Crystal record: Y3WHf3N8 (R-3m)

Y3WHf3N8 was derived from Sc3CrHf3N8 (R-3m) by replacing Cr by W, then replacing Sc by Y.

How was it computed?
Structure relaxed by r2SCAN in the program VASP. Relaxed separately: the machine-learned potential MACE-MPA-0.

Computing times, on virtual CPUs of a shared Intel Xeon server
Method | k-points | One run
r2SCAN (VASP) | 6×6×6 | 3.2 min on 6 CPUs
OFR2 (VASP) | 6×6×6 | 2.9 min on 4 CPUs
MACE-MPA-0 | n/a | under 1 s on 1 CPU
One run is the wall time to compute the 15-atom cell from scratch, at fixed geometry with those k-points, plus any analysis of its bands, orbitals and charges, which differs between methods.

The density of states is a broadened average over interpolated bands, and can be 20% or more from the value at the Fermi level itself. The k-mesh alone can make changes of about 3% in the density of states, so its trend here is hardly resolved.

Where are the atoms?
The crystal is trigonal, R-3m (No. 166, hexagonal axes), with a = 6.433 Å, c = 16.441 Å. Its sites are N 6c (0, 0, 0.2580), 18h (0.1589, 0.3178, 0.0705); Y 9d (0, 1/2, 1/2); W 3a (0, 0, 0); Hf 9e (0, 1/2, 0).

What does the calculation predict?
Property | r2SCAN | MACE-MPA-0
Formation energy (eV/atom) | −1.741 | −1.550
Volume per atom (Å³) | 13.09 | 13.19
Bulk modulus (GPa) | n/a | 198
Density of states within 0.4 eV of E_F (states/eV per atom) | 0.30 | n/a

It has no band gap in r2SCAN.

What is known of its stability?
At 0 K, MACE-MPA-0 finds no imaginary vibration at the zone centre.